Relaxed structures: TaNb3N4

Biaxial strain was applied to TaNb3N4 in the (001) plane. Positive strain is tensile. Indices refer to the conventional cell of the ordered crystal (Pmm2). On the hexagonal axes of the simpler crystal in which Nb and Ta aren't told apart, (001) is of the type {10-10}. The atoms and the rest of the lattice relaxed, so that the only stress is the imposed one.

TaNb3N4 (Pmm2), relaxed in SCAN (VASP):
{"group": "Pmm2", "cell": {"a": 2.955, "b": 5.781, "c": 5.125}, "sites": [["N", "2g", 0, 0.2487, 0.6631], ["N", "2h", 0.5, 0.2461, 0.1704], ["Nb", "1b", 0, 0.5, 0.3331], ["Nb", "1c", 0.5, 0, 0.8324], ["Nb", "1d", 0.5, 0.5, 0.8328], ["Ta", "1a", 0, 0, 0.3346]]}

TaNb3N4 (Pmm2), relaxed in PBE (CP2K):
{"group": "Pmm2", "cell": {"a": 2.965, "b": 5.787, "c": 5.136}, "sites": [["N", "2g", 0, 0.2488, 0.6631], ["N", "2h", 0.5, 0.2466, 0.1704], ["Nb", "1b", 0, 0.5, 0.3333], ["Nb", "1c", 0.5, 0, 0.8323], ["Nb", "1d", 0.5, 0.5, 0.833], ["Ta", "1a", 0, 0, 0.3344]]}

TaNb3N4 (Pmm2), +1.5% biaxial strain in the (001) plane, relaxed in PBEsol (VASP):
{"group": "Pmm2", "cell": {"a": 2.977, "b": 5.809, "c": 5.031}, "sites": [["N", "2g", 0, 0.2497, 0.6653], ["N", "2h", 0.5, 0.2488, 0.1688], ["Nb", "1b", 0, 0.5, 0.3329], ["Nb", "1c", 0.5, 0, 0.8323], ["Nb", "1d", 0.5, 0.5, 0.8328], ["Ta", "1a", 0, 0, 0.3337]]}

TaNb3N4 (Pmm2), +3% biaxial strain in the (001) plane, relaxed in PBEsol (VASP):
{"group": "Pmm2", "cell": {"a": 3.021, "b": 5.894, "c": 4.994}, "sites": [["N", "2g", 0, 0.2496, 0.6655], ["N", "2h", 0.5, 0.2486, 0.1689], ["Nb", "1b", 0, 0.5, 0.3327], ["Nb", "1c", 0.5, 0, 0.8322], ["Nb", "1d", 0.5, 0.5, 0.8326], ["Ta", "1a", 0, 0, 0.3336]]}

TaNb3N4 (Pmm2), +4.5% biaxial strain in the (001) plane, relaxed in PBEsol (VASP):
{"group": "Pmm2", "cell": {"a": 3.065, "b": 5.98, "c": 4.961}, "sites": [["N", "2g", 0, 0.2495, 0.6654], ["N", "2h", 0.5, 0.2485, 0.1688], ["Nb", "1b", 0, 0.5, 0.3328], ["Nb", "1c", 0.5, 0, 0.8324], ["Nb", "1d", 0.5, 0.5, 0.8328], ["Ta", "1a", 0, 0, 0.3337]]}

TaNb3N4 (Pmm2), +4.5% biaxial strain in the (001) plane, relaxed in SCAN (VASP):
{"group": "Pmm2", "cell": {"a": 3.088, "b": 6.041, "c": 5.007}, "sites": [["N", "2g", 0, 0.2482, 0.6629], ["N", "2h", 0.5, 0.2458, 0.1702], ["Nb", "1b", 0, 0.5, 0.333], ["Nb", "1c", 0.5, 0, 0.8328], ["Nb", "1d", 0.5, 0.5, 0.8328], ["Ta", "1a", 0, 0, 0.3351]]}

TaNb3N4 (Pmm2), +4.5% biaxial strain in the (001) plane, relaxed in PBE (CP2K):
{"group": "Pmm2", "cell": {"a": 3.099, "b": 6.047, "c": 5.022}, "sites": [["N", "2g", 0, 0.2481, 0.6633], ["N", "2h", 0.5, 0.2461, 0.1701], ["Nb", "1b", 0, 0.5, 0.3332], ["Nb", "1c", 0.5, 0, 0.8325], ["Nb", "1d", 0.5, 0.5, 0.833], ["Ta", "1a", 0, 0, 0.3345]]}

TaNb3N4 (Pmm2), +4.5% biaxial strain in the (001) plane, other dimensions held, relaxed in PBEsol (VASP):
{"group": "Pmm2", "cell": {"a": 3.065, "b": 5.98, "c": 5.077}, "sites": [["N", "2g", 0, 0.2494, 0.6645], ["N", "2h", 0.5, 0.2483, 0.1685], ["Nb", "1b", 0, 0.5, 0.3335], ["Nb", "1c", 0.5, 0, 0.8328], ["Nb", "1d", 0.5, 0.5, 0.8333], ["Ta", "1a", 0, 0, 0.3345]]}
